Relaxed structures: Ca3NSb

In Ca3NSb, every Sb atom was replaced by P, As or Bi. Each began in the structure of Ca3NSb, and the atoms and the lattice relaxed within its symmetry.

Ca3NSb (P63/mmc), relaxed in r2SCAN (our DFT code):
{"group": "P6_3/mmc", "cell": {"a": 6.84, "c": 5.949}, "sites": [["Ca", "6h", 0.1523, 0.3046, 0.75], ["N", "2a", 0, 0, 0], ["Sb", "2c", "1/3", "2/3", 0.25]]}

Ca3NSb (P63/mmc), relaxed in r2SCAN+D4+SOC (our DFT code):
{"group": "P6_3/mmc", "cell": {"a": 6.814, "c": 5.93}, "sites": [["Ca", "6h", 0.1527, 0.3054, 0.75], ["N", "2a", 0, 0, 0], ["Sb", "2c", "1/3", "2/3", 0.25]]}

Ca3NSb (P63/mmc), relaxed in r2SCAN50 (our DFT code):
{"group": "P6_3/mmc", "cell": {"a": 6.837, "c": 5.942}, "sites": [["Ca", "6h", 0.1514, 0.3028, 0.75], ["N", "2a", 0, 0, 0], ["Sb", "2c", "1/3", "2/3", 0.25]]}

Ca3NSb (P63/mmc), relaxed in LDA (CP2K):
{"group": "P6_3/mmc", "cell": {"a": 6.697, "c": 5.849}, "sites": [["Ca", "6h", 0.1546, 0.3091, 0.75], ["N", "2a", 0, 0, 0], ["Sb", "2c", "1/3", "2/3", 0.25]]}

Ca3NP (P63/mmc), unstable to distortion according to a learned potential, relaxed in HSE06 (our DFT code):
{"group": "P6_3/mmc", "cell": {"a": 6.515, "c": 5.809}, "sites": [["Ca", "6h", 0.1577, 0.3155, 0.75], ["N", "2a", 0, 0, 0], ["P", "2c", "1/3", "2/3", 0.25]]}

Ca3NP (P63/mmc), unstable to distortion according to a learned potential, relaxed in PBEsol (our DFT code):
{"group": "P6_3/mmc", "cell": {"a": 6.437, "c": 5.741}, "sites": [["Ca", "6h", 0.1593, 0.3186, 0.75], ["N", "2a", 0, 0, 0], ["P", "2c", "1/3", "2/3", 0.25]]}

Ca3NP (P63/mmc), unstable to distortion according to a learned potential, relaxed in r2SCAN (our DFT code):
{"group": "P6_3/mmc", "cell": {"a": 6.496, "c": 5.798}, "sites": [["Ca", "6h", 0.1585, 0.3171, 0.75], ["N", "2a", 0, 0, 0], ["P", "2c", "1/3", "2/3", 0.25]]}

Ca3NP (P63/mmc), unstable to distortion according to a learned potential, relaxed in r2SCAN+D4+SOC (our DFT code):
{"group": "P6_3/mmc", "cell": {"a": 6.472, "c": 5.78}, "sites": [["Ca", "6h", 0.1589, 0.3179, 0.75], ["N", "2a", 0, 0, 0], ["P", "2c", "1/3", "2/3", 0.25]]}

Ca3NP (P63/mmc), unstable to distortion according to a learned potential, relaxed in r2SCAN50 (our DFT code):
{"group": "P6_3/mmc", "cell": {"a": 6.5, "c": 5.796}, "sites": [["Ca", "6h", 0.1574, 0.3148, 0.75], ["N", "2a", 0, 0, 0], ["P", "2c", "1/3", "2/3", 0.25]]}

Ca3NP (P63/mmc), unstable to distortion according to a learned potential, relaxed in LDA (CP2K):
{"group": "P6_3/mmc", "cell": {"a": 6.38, "c": 5.703}, "sites": [["Ca", "6h", 0.1606, 0.3211, 0.75], ["N", "2a", 0, 0, 0], ["P", "2c", "1/3", "2/3", 0.25]]}

Ca3NAs (P63/mmc), unstable to distortion according to a learned potential, relaxed in HSE06 (our DFT code):
{"group": "P6_3/mmc", "cell": {"a": 6.617, "c": 5.859}, "sites": [["As", "2c", "1/3", "2/3", 0.25], ["Ca", "6h", 0.1559, 0.3118, 0.75], ["N", "2a", 0, 0, 0]]}

Ca3NAs (P63/mmc), unstable to distortion according to a learned potential, relaxed in PBEsol (our DFT code):
{"group": "P6_3/mmc", "cell": {"a": 6.536, "c": 5.791}, "sites": [["As", "2c", "1/3", "2/3", 0.25], ["Ca", "6h", 0.1574, 0.3149, 0.75], ["N", "2a", 0, 0, 0]]}

Ca3NAs (P63/mmc), unstable to distortion according to a learned potential, relaxed in r2SCAN (our DFT code):
{"group": "P6_3/mmc", "cell": {"a": 6.592, "c": 5.846}, "sites": [["As", "2c", "1/3", "2/3", 0.25], ["Ca", "6h", 0.1568, 0.3135, 0.75], ["N", "2a", 0, 0, 0]]}

Ca3NAs (P63/mmc), unstable to distortion according to a learned potential, relaxed in r2SCAN+D4+SOC (our DFT code):
{"group": "P6_3/mmc", "cell": {"a": 6.568, "c": 5.827}, "sites": [["As", "2c", "1/3", "2/3", 0.25], ["Ca", "6h", 0.1572, 0.3143, 0.75], ["N", "2a", 0, 0, 0]]}

Ca3NAs (P63/mmc), unstable to distortion according to a learned potential, relaxed in r2SCAN50 (our DFT code):
{"group": "P6_3/mmc", "cell": {"a": 6.595, "c": 5.841}, "sites": [["As", "2c", "1/3", "2/3", 0.25], ["Ca", "6h", 0.1557, 0.3114, 0.75], ["N", "2a", 0, 0, 0]]}

Ca3NAs (P63/mmc), unstable to distortion according to a learned potential, relaxed in LDA (CP2K):
{"group": "P6_3/mmc", "cell": {"a": 6.464, "c": 5.743}, "sites": [["As", "2c", "1/3", "2/3", 0.25], ["Ca", "6h", 0.159, 0.318, 0.75], ["N", "2a", 0, 0, 0]]}

Ca3NBi (P63/mmc), relaxed in HSE06 (our DFT code):
{"group": "P6_3/mmc", "cell": {"a": 6.946, "c": 6.004}, "sites": [["Bi", "2c", "1/3", "2/3", 0.25], ["Ca", "6h", 0.1501, 0.3001, 0.75], ["N", "2a", 0, 0, 0]]}

Ca3NBi (P63/mmc), relaxed in PBEsol (our DFT code):
{"group": "P6_3/mmc", "cell": {"a": 6.862, "c": 5.938}, "sites": [["Bi", "2c", "1/3", "2/3", 0.25], ["Ca", "6h", 0.1514, 0.3028, 0.75], ["N", "2a", 0, 0, 0]]}

Ca3NBi (P63/mmc), relaxed in r2SCAN (our DFT code):
{"group": "P6_3/mmc", "cell": {"a": 6.929, "c": 5.996}, "sites": [["Bi", "2c", "1/3", "2/3", 0.25], ["Ca", "6h", 0.1507, 0.3013, 0.75], ["N", "2a", 0, 0, 0]]}

Ca3NBi (P63/mmc), relaxed in r2SCAN+D4+SOC (our DFT code):
{"group": "P6_3/mmc", "cell": {"a": 6.899, "c": 5.981}, "sites": [["Bi", "2c", "1/3", "2/3", 0.25], ["Ca", "6h", 0.1511, 0.3022, 0.75], ["N", "2a", 0, 0, 0]]}

Ca3NBi (P63/mmc), relaxed in r2SCAN50 (our DFT code):
{"group": "P6_3/mmc", "cell": {"a": 6.916, "c": 5.981}, "sites": [["Bi", "2c", "1/3", "2/3", 0.25], ["Ca", "6h", 0.15, 0.3, 0.75], ["N", "2a", 0, 0, 0]]}

Ca3NBi (P63/mmc), relaxed in LDA (CP2K):
{"group": "P6_3/mmc", "cell": {"a": 6.777, "c": 5.889}, "sites": [["Bi", "2c", "1/3", "2/3", 0.25], ["Ca", "6h", 0.153, 0.306, 0.75], ["N", "2a", 0, 0, 0]]}

Ca3NBi (P63/mmc), held on the lattice of Ca3NSb, relaxed in HSE06 (our DFT code):
{"group": "P6_3/mmc", "cell": {"a": 6.856, "c": 5.958}, "sites": [["Bi", "2c", "1/3", "2/3", 0.25], ["Ca", "6h", 0.1514, 0.3029, 0.75], ["N", "2a", 0, 0, 0]]}

Ca3NBi (P63/mmc), held on the lattice of Ca3NSb, relaxed in PBEsol (our DFT code):
{"group": "P6_3/mmc", "cell": {"a": 6.768, "c": 5.889}, "sites": [["Bi", "2c", "1/3", "2/3", 0.25], ["Ca", "6h", 0.1529, 0.3057, 0.75], ["N", "2a", 0, 0, 0]]}

Ca3NBi (P63/mmc), held on the lattice of Ca3NSb, relaxed in r2SCAN (our DFT code):
{"group": "P6_3/mmc", "cell": {"a": 6.841, "c": 5.95}, "sites": [["Bi", "2c", "1/3", "2/3", 0.25], ["Ca", "6h", 0.152, 0.304, 0.75], ["N", "2a", 0, 0, 0]]}

Ca3NBi (P63/mmc), held on the lattice of Ca3NSb, relaxed in r2SCAN+D4+SOC (our DFT code):
{"group": "P6_3/mmc", "cell": {"a": 6.814, "c": 5.93}, "sites": [["Bi", "2c", "1/3", "2/3", 0.25], ["Ca", "6h", 0.1524, 0.3049, 0.75], ["N", "2a", 0, 0, 0]]}

Ca3NBi (P63/mmc), held on the lattice of Ca3NSb, relaxed in r2SCAN50 (our DFT code):
{"group": "P6_3/mmc", "cell": {"a": 6.837, "c": 5.942}, "sites": [["Bi", "2c", "1/3", "2/3", 0.25], ["Ca", "6h", 0.1512, 0.3023, 0.75], ["N", "2a", 0, 0, 0]]}

Ca3NBi (P63/mmc), held on the lattice of Ca3NSb, relaxed in LDA (CP2K):
{"group": "P6_3/mmc", "cell": {"a": 6.697, "c": 5.849}, "sites": [["Bi", "2c", "1/3", "2/3", 0.25], ["Ca", "6h", 0.1542, 0.3085, 0.75], ["N", "2a", 0, 0, 0]]}
